Relaxed structures: TaNbVC2

A uniaxial stress strained TaNbVC2 along [0001]. Positive strain is tensile. The atoms and the rest of the lattice relaxed, so that the only stress is the imposed one.

TaNbVC2 (R3m), relaxed in PBE (VASP):
{"group": "R3m", "cell": {"a": 3.101, "c": 21.698}, "sites": [["C", "3a", 0, 0, 0.3882], ["C", "3a", 0, 0, 0.6117], ["Nb", "3a", 0, 0, 0.224], ["Ta", "3a", 0, 0, 0.7762], ["V", "3a", 0, 0, 0.9999]]}

TaNbVC2 (R3m), +0.75% uniaxial strain along [0001], relaxed in r2SCAN (VASP):
{"group": "R3m", "cell": {"a": 3.087, "c": 21.821}, "sites": [["C", "3a", 0, 0, 0.3883], ["C", "3a", 0, 0, 0.6118], ["Nb", "3a", 0, 0, 0.2237], ["Ta", "3a", 0, 0, 0.7763], ["V", "3a", 0, 0, 0.9999]]}

TaNbVC2 (R3m), +0.75% uniaxial strain along [0001], relaxed in PBE (VASP):
{"group": "R3m", "cell": {"a": 3.095, "c": 21.861}, "sites": [["C", "3a", 0, 0, 0.3882], ["C", "3a", 0, 0, 0.6119], ["Nb", "3a", 0, 0, 0.776], ["Ta", "3a", 0, 0, 0.2238], ["V", "3a", 0, 0, 0.0001]]}

TaNbVC2 (R3m), +1.5% uniaxial strain along [0001], relaxed in r2SCAN (VASP):
{"group": "R3m", "cell": {"a": 3.081, "c": 21.984}, "sites": [["C", "3a", 0, 0, 0.3881], ["C", "3a", 0, 0, 0.6118], ["Nb", "3a", 0, 0, 0.7763], ["Ta", "3a", 0, 0, 0.2237], ["V", "3a", 0, 0, 0.0001]]}

TaNbVC2 (R3m), +1.5% uniaxial strain along [0001], relaxed in PBE (VASP):
{"group": "R3m", "cell": {"a": 3.089, "c": 22.024}, "sites": [["C", "3a", 0, 0, 0.3881], ["C", "3a", 0, 0, 0.6118], ["Nb", "3a", 0, 0, 0.224], ["Ta", "3a", 0, 0, 0.7762], ["V", "3a", 0, 0, 0.9999]]}

TaNbVC2 (R3m), +2.25% uniaxial strain along [0001], relaxed in r2SCAN (VASP):
{"group": "R3m", "cell": {"a": 3.075, "c": 22.146}, "sites": [["C", "3a", 0, 0, 0.388], ["C", "3a", 0, 0, 0.6119], ["Nb", "3a", 0, 0, 0.7763], ["Ta", "3a", 0, 0, 0.2238], ["V", "3a", 0, 0, 0.0001]]}

TaNbVC2 (R3m), +2.25% uniaxial strain along [0001], relaxed in PBE (VASP):
{"group": "R3m", "cell": {"a": 3.082, "c": 22.186}, "sites": [["C", "3a", 0, 0, 0.3881], ["C", "3a", 0, 0, 0.612], ["Nb", "3a", 0, 0, 0.776], ["Ta", "3a", 0, 0, 0.2239], ["V", "3a", 0, 0, 0.0001]]}

TaNbVC2 (R3m), +2.25% uniaxial strain along [0001], other dimensions held, relaxed in r2SCAN (VASP):
{"group": "R3m", "cell": {"a": 3.093, "c": 22.146}, "sites": [["C", "3a", 0, 0, 0.3883], ["C", "3a", 0, 0, 0.6119], ["Nb", "3a", 0, 0, 0.224], ["Ta", "3a", 0, 0, 0.776], ["V", "3a", 0, 0, 0.9999]]}

TaNbVC2 (R3m), +2.25% uniaxial strain along [0001], other dimensions held, relaxed in PBE (VASP):
{"group": "R3m", "cell": {"a": 3.101, "c": 22.186}, "sites": [["C", "3a", 0, 0, 0.3882], ["C", "3a", 0, 0, 0.6118], ["Nb", "3a", 0, 0, 0.2243], ["Ta", "3a", 0, 0, 0.7759], ["V", "3a", 0, 0, 0.9999]]}
